Relaxed structures: BiI

In BiI, one I atom in 12 (site 2 of 2) was replaced by S, Br or Te. All runs used one cell of 24 atoms, in which the atoms and the lattice relaxed.

BiI (C2/m), relaxed in rVV10:
{"group": "C2/m", "cell": {"a": 14.801, "b": 4.444, "c": 10.741, "beta": 109.62}, "sites": [["Bi", "4i", 0.1751, 0, 0.9848], ["Bi", "4i", 0.2012, 0, 0.2855], ["I", "4i", 0.0404, 0.5, 0.222], ["I", "4i", 0.1375, 0, 0.6103]]}

S substituting for I (site 2 of 2) in BiI (C2/m), 1 in 12, relaxed in r2SCAN+D3(BJ):
24
Lattice="7.3174 6.5184 -0.1885 -7.3174 6.5184 0.1885 -3.1216 0 10.1934" pbc="T T T"
Bi 4.811 6.518 -0.12
Bi -2.632 4.34 0.211
Bi -2.632 8.697 0.211
I -0.151 2.124 2.22
I -0.2 6.518 2.217
I -0.151 10.912 2.22
Bi 2.117 4.549 2.929
Bi 2.117 8.488 2.929
Bi -5.401 6.518 2.99
S 3.565 6.518 3.818
I -3.328 4.276 4.048
I -3.328 8.761 4.048
I 0.242 4.379 6.137
I 0.242 8.658 6.137
I -7.161 6.518 6.382
Bi 2.305 6.518 7.018
Bi -5.142 4.354 7.386
Bi -5.142 8.683 7.386
I -2.955 2.219 7.909
I -2.955 10.817 7.909
I -3.002 6.518 7.962
Bi -0.426 4.417 10.084
Bi -0.426 8.62 10.084
Bi -7.827 6.518 10.206

S substituting for I (site 2 of 2) in BiI (C2/m), 1 in 12, relaxed in rVV10:
24
Lattice="7.2793 6.6279 -0.2495 -7.2793 6.6279 0.2495 -3.1895 0 10.2256" pbc="T T T"
Bi 4.812 6.628 -0.115
Bi -2.606 4.407 0.26
Bi -2.606 8.849 0.26
I -0.221 2.189 2.247
I -0.264 6.628 2.213
I -0.221 11.067 2.247
Bi 2.092 4.623 2.924
Bi 2.092 8.633 2.924
Bi -5.405 6.628 3.053
S 3.566 6.628 3.849
I -3.301 4.372 4.121
I -3.301 8.883 4.121
I 0.143 4.457 6.095
I 0.143 8.799 6.095
I -7.231 6.628 6.376
Bi 2.251 6.628 6.994
Bi -5.176 4.429 7.413
Bi -5.176 8.827 7.413
I -2.947 2.265 7.951
I -2.997 6.628 7.982
I -2.947 10.991 7.951
Bi -0.54 4.495 10.045
Bi -0.54 8.761 10.045
Bi -7.892 6.628 10.243

Br substituting for I (site 2 of 2) in BiI (C2/m), 1 in 12, relaxed in r2SCAN+D3(BJ):
24
Lattice="7.45 6.5382 -0.1849 -7.45 6.5382 0.1849 -3.1767 0 10.1531" pbc="T T T"
Bi 4.79 6.538 0.001
Bi -2.681 4.36 0.168
Bi -2.681 8.717 0.168
I 0.067 2.197 2.299
I 0.034 6.538 2.255
I 0.067 10.879 2.299
Bi 2.193 4.387 2.855
Bi 2.193 8.689 2.855
Bi -5.252 6.538 3.048
Br 4.047 6.538 3.634
I -3.227 4.342 3.948
I -3.227 8.735 3.948
I 0.071 4.376 6.217
I 0.071 8.7 6.217
I -7.416 6.538 6.385
Bi 2.126 6.538 7.132
Bi -5.367 4.365 7.3
Bi -5.367 8.711 7.3
I -3.21 2.199 7.882
I -3.226 6.538 7.884
I -3.21 10.878 7.882
Bi -0.486 4.366 9.991
Bi -0.486 8.71 9.991
Bi -7.947 6.538 10.179

Br substituting for I (site 2 of 2) in BiI (C2/m), 1 in 12, relaxed in rVV10:
24
Lattice="7.3865 6.6533 -0.2768 -7.3865 6.6533 0.2768 -3.2743 0 10.1759" pbc="T T T"
Bi 4.785 6.653 0.006
Bi -2.637 4.438 0.248
Bi -2.637 8.868 0.248
I -0.123 6.653 2.238
I -0.095 2.244 2.272
I -0.095 11.063 2.272
Bi 2.076 4.465 2.821
Bi 2.076 8.841 2.821
Bi -5.318 6.653 3.094
Br 3.944 6.653 3.676
I -3.272 4.425 4.051
I -3.272 8.882 4.051
I 0.02 4.465 6.138
I 0.02 8.841 6.138
I -7.424 6.653 6.383
Bi 2.105 6.653 7.11
Bi -5.352 4.444 7.357
Bi -5.352 8.862 7.357
I -3.141 2.25 7.915
I -3.169 6.653 7.926
I -3.141 11.057 7.915
Bi -0.626 4.45 9.935
Bi -0.626 8.856 9.935
Bi -8.035 6.653 10.203

Te substituting for I (site 2 of 2) in BiI (C2/m), 1 in 12, spin-polarized, relaxed in rVV10:
24
Lattice="7.3806 6.6807 -0.2788 -7.3806 6.6807 0.2788 -3.2751 0 10.1163" pbc="T T T"
Bi 4.785 6.681 -0.023
Bi -2.667 4.447 0.298
Bi -2.667 8.914 0.298
I -0.261 2.181 2.207
I -0.237 6.681 2.216
I -0.261 11.18 2.207
Bi 2.042 4.549 2.81
Bi 2.042 8.812 2.81
Bi -5.507 6.681 3.03
Te 3.993 6.681 3.695
I -3.395 4.447 4.065
I -3.395 8.915 4.065
I 0.133 4.498 6.064
I 0.133 8.864 6.064
I -7.319 6.681 6.351
Bi 2.272 6.681 6.937
Bi -5.269 4.459 7.364
Bi -5.269 8.903 7.364
I -3.041 2.277 7.903
I -3.095 6.681 7.905
I -3.041 11.084 7.903
Bi -0.625 4.48 9.869
Bi -0.625 8.882 9.869
Bi -8.027 6.681 10.127
